Relaxed structures: GeSb2SeTe3

In a sheet of GeSb2SeTe3, a fraction x of the Se atoms was replaced by S. Every composition used one cell of 21 atoms with 3 of these sites, and the atoms and the in-plane lattice relaxed.

A sheet of GeSb2SeTe3, relaxed in PBEsol (GPAW):
21
Lattice="0 7.1543 0 -6.1958 -3.5772 0 0 0 23.7483" pbc="T T F"
Te -4.131 0 6.54
Te 0 0 6.54
Te -2.065 3.577 6.54
Sb -2.065 -1.192 8.283
Sb -4.131 2.385 8.283
Sb 0 2.385 8.283
Se -4.131 -2.385 10.067
Se -2.065 1.192 10.067
Se 0 4.77 10.067
Sb -4.131 0 11.866
Sb 0 0 11.866
Sb -2.065 3.577 11.866
Te -2.065 -1.192 13.637
Te -4.131 2.385 13.637
Te 0 2.385 13.637
Ge -4.131 -2.385 15.743
Ge -2.065 1.192 15.743
Ge 0 4.77 15.743
Te -4.131 0 17.18
Te 0 0 17.18
Te -2.065 3.577 17.18

A sheet of Ge3Sb6Se2STe9, relaxed in PBEsol (GPAW):
21
Lattice="0 7.1372 0 -6.181 -3.5686 0 0 0 23.8059" pbc="T T F"
Te -4.121 0.031 6.613
Te -0.026 -0.015 6.613
Te -2.034 3.553 6.613
Sb -6.149 -1.208 8.359
Sb -2.092 -1.208 8.359
Sb -4.121 2.416 8.359
S -4.121 -2.379 10.089
Se -2.06 1.19 10.101
Se 0 4.758 10.101
Sb -6.153 -3.552 11.853
Sb -4.121 -0.033 11.853
Sb -2.089 3.585 11.853
Te -2.039 -1.177 13.628
Te -4.121 2.354 13.628
Te -0.022 2.392 13.628
Ge -4.121 -2.379 15.739
Ge -2.06 1.19 15.753
Ge 0 4.758 15.753
Te -6.177 -3.566 17.19
Te -4.121 -0.005 17.19
Te -2.065 3.571 17.19

A sheet of Ge3Sb6SeS2Te9, relaxed in PBEsol (GPAW):
21
Lattice="0 7.12 0 -6.1661 -3.56 0 0 0 23.7444" pbc="T T F"
Te -4.136 0.015 6.633
Te -2.03 3.575 6.633
Te 0 7.09 6.633
Sb -2.087 -1.168 8.382
Sb 0 2.337 8.382
Sb -4.079 2.392 8.382
S -4.111 -2.373 10.072
S -2.055 1.187 10.072
Se 0 4.747 10.08
Sb -4.082 -0.017 11.785
Sb 0 0.033 11.785
Sb -2.084 3.543 11.785
Te -4.132 2.361 13.562
Te 0 2.397 13.562
Te -2.035 5.921 13.562
Ge -4.111 -2.373 15.69
Ge -2.055 1.187 15.69
Ge 0 4.747 15.704
Te -4.106 -0.002 17.142
Te 0 0.005 17.142
Te -2.06 3.558 17.142
